Relaxed structures: ZrRh5Si

In ZrRh5Si, one Rh atom in 20 (11-fold site) was replaced by Fe, Pd or Ag. All runs used one cell of 28 atoms, in which the atoms and the lattice relaxed.

Fe substituting for Rh (11-fold site) in ZrRh5Si (P4/mmm), 1 in 20, spin-polarized, relaxed in r2SCAN:
28
Lattice="0 7.912 0 -7.8955 0 0 3.9478 3.956 6.6847" pbc="T T T"
Zr -3.948 3.949 0.02
Rh -5.911 5.934 0.014
Rh -1.984 5.934 0.014
Zr -3.948 7.919 0.02
Rh -3.948 1.978 1.941
Fe 0 1.978 1.976
Rh -5.989 3.907 1.976
Rh -1.907 3.907 1.976
Rh -3.948 5.934 1.983
Rh 0 5.934 1.962
Rh -5.989 7.961 1.976
Rh -1.907 7.961 1.976
Si -1.962 5.934 3.329
Si 1.962 5.934 3.329
Si -5.871 9.89 3.39
Si -2.024 9.89 3.39
Rh -1.959 3.97 4.725
Rh 1.959 3.97 4.725
Rh -3.948 5.934 4.716
Rh 0 5.934 4.73
Rh -1.959 7.898 4.725
Rh 1.959 7.898 4.725
Rh -3.948 9.89 4.735
Rh 0 9.89 4.652
Zr -3.948 7.962 6.609
Zr -3.948 11.818 6.609
Rh -2.029 5.934 6.683
Rh 2.029 5.934 6.683

Fe substituting for Rh (11-fold site) in ZrRh5Si (P4/mmm), 1 in 20, spin-polarized, relaxed in PBEsol:
28
Lattice="0 7.8827 0 -7.8488 0 0 3.9244 3.9413 6.6287" pbc="T T T"
Rh -5.938 1.971 0.008
Rh -1.91 1.971 0.008
Zr -3.924 3.937 0.018
Rh -5.878 5.912 0.008
Rh -1.971 5.912 0.008
Zr -3.924 7.887 0.018
Rh -3.924 1.971 1.928
Fe 0 1.971 1.943
Rh 0 5.912 1.94
Rh -5.953 3.9 1.953
Rh -1.896 3.9 1.953
Rh -3.924 5.912 1.959
Rh -5.953 7.924 1.953
Rh -1.896 7.924 1.953
Si -1.953 5.912 3.305
Si 1.953 5.912 3.305
Si -5.859 9.853 3.345
Si -1.99 9.853 3.345
Rh 0 9.853 4.629
Rh -1.949 3.953 4.689
Rh 1.949 3.953 4.689
Rh -3.924 5.912 4.685
Rh 0 5.912 4.702
Rh -1.949 7.871 4.689
Rh 1.949 7.871 4.689
Rh -3.924 9.853 4.694
Zr -3.924 7.927 6.565
Zr -3.924 11.78 6.565

Pd substituting for Rh (11-fold site) in ZrRh5Si (P4/mmm), 1 in 20, relaxed in r2SCAN:
28
Lattice="0 7.9277 0 -7.9433 0 0 3.9716 3.9639 6.6476" pbc="T T T"
Zr -3.972 3.964 0.002
Rh -5.962 5.946 0.012
Rh -1.981 5.946 0.012
Zr -3.972 7.927 0.002
Rh -3.972 1.982 1.948
Rh 0 5.946 1.948
Pd 0 1.982 1.959
Rh -5.954 3.967 1.954
Rh -1.989 3.967 1.954
Rh -3.972 5.946 1.953
Rh -5.954 7.925 1.954
Rh -1.989 7.925 1.954
Si -1.985 5.946 3.323
Si 1.985 5.946 3.323
Si -5.938 9.91 3.342
Si -2.005 9.91 3.342
Rh -1.984 3.967 4.697
Rh 1.984 3.967 4.697
Rh -3.972 5.946 4.694
Rh 0 5.946 4.692
Rh -1.984 7.925 4.697
Rh 1.984 7.925 4.697
Rh -3.972 9.91 4.705
Rh 0 9.91 4.706
Zr -3.972 3.95 6.619
Rh -1.976 5.946 6.63
Rh 1.976 5.946 6.63
Zr -3.972 7.942 6.619

Pd substituting for Rh (11-fold site) in ZrRh5Si (P4/mmm), 1 in 20, relaxed in PBEsol:
28
Lattice="0 7.8911 0 -7.9018 0 0 3.9509 3.9455 6.6054" pbc="T T T"
Zr -3.951 0.001 0.003
Zr -3.951 3.945 0.003
Rh -5.931 5.918 0.009
Rh -1.971 5.918 0.009
Rh -3.951 1.973 1.932
Pd 0 1.973 1.942
Rh -5.924 3.948 1.937
Rh -1.978 3.948 1.937
Rh -3.951 5.918 1.934
Rh 0 5.918 1.932
Rh -5.924 7.889 1.937
Rh -1.978 7.889 1.937
Si -1.976 5.918 3.302
Si 1.976 5.918 3.302
Si -5.911 9.864 3.318
Si -1.991 9.864 3.318
Rh -1.974 3.947 4.672
Rh 1.974 3.947 4.672
Rh -3.951 5.918 4.669
Rh 0 5.918 4.667
Rh -1.974 7.889 4.672
Rh 1.974 7.889 4.672
Rh -3.951 9.864 4.678
Rh 0 9.864 4.682
Zr -3.951 3.932 6.582
Rh -1.964 5.918 6.588
Rh 1.964 5.918 6.588
Zr -3.951 7.905 6.582

Ag substituting for Rh (11-fold site) in ZrRh5Si (P4/mmm), 1 in 20, relaxed in r2SCAN:
28
Lattice="0 7.911 0 -7.9554 0 0 3.9777 3.9555 6.6877" pbc="T T T"
Zr -3.978 3.957 0.001
Rh -5.968 5.933 0.026
Rh -1.987 5.933 0.026
Zr -3.978 7.909 0.001
Rh -3.978 1.978 1.949
Ag 0 1.978 1.971
Rh -5.958 3.955 1.971
Rh -1.998 3.955 1.971
Rh -3.978 5.933 1.975
Rh 0 5.933 1.96
Rh -5.958 7.911 1.971
Rh -1.998 7.911 1.971
Si -1.983 5.933 3.34
Si 1.983 5.933 3.34
Si -5.904 9.889 3.396
Si -2.051 9.889 3.396
Rh -1.985 3.964 4.724
Rh 1.985 3.964 4.724
Rh -3.978 5.933 4.721
Rh 0 5.933 4.713
Rh -1.985 7.903 4.724
Rh 1.985 7.903 4.724
Rh -3.978 9.889 4.748
Rh 0 9.889 4.73
Zr -3.978 7.95 6.626
Zr -3.978 11.827 6.626
Rh -1.974 5.933 6.651
Rh 1.974 5.933 6.651

Ag substituting for Rh (11-fold site) in ZrRh5Si (P4/mmm), 1 in 20, relaxed in PBEsol:
28
Lattice="0 7.8761 0 -7.911 0 0 3.9555 3.938 6.6441" pbc="T T T"
Zr -3.955 3.938 0.005
Rh -5.936 5.907 0.022
Rh -1.975 5.907 0.022
Zr -3.955 7.876 0.005
Rh -3.955 1.969 1.933
Rh 0 5.907 1.943
Ag 0 1.969 1.953
Rh -5.927 3.938 1.954
Rh -1.984 3.938 1.954
Rh -3.955 5.907 1.954
Rh -5.927 7.877 1.954
Rh -1.984 7.877 1.954
Si -1.975 5.907 3.318
Si 1.975 5.907 3.318
Si -5.878 9.845 3.368
Si -2.033 9.845 3.368
Rh -1.973 3.945 4.699
Rh 1.973 3.945 4.699
Rh -3.955 5.907 4.695
Rh 0 5.907 4.686
Rh -1.973 7.869 4.699
Rh 1.973 7.869 4.699
Rh -3.955 9.845 4.719
Rh 0 9.845 4.706
Rh -1.959 5.907 6.608
Rh 1.959 5.907 6.608
Zr -3.955 7.913 6.587
Zr -3.955 11.777 6.587
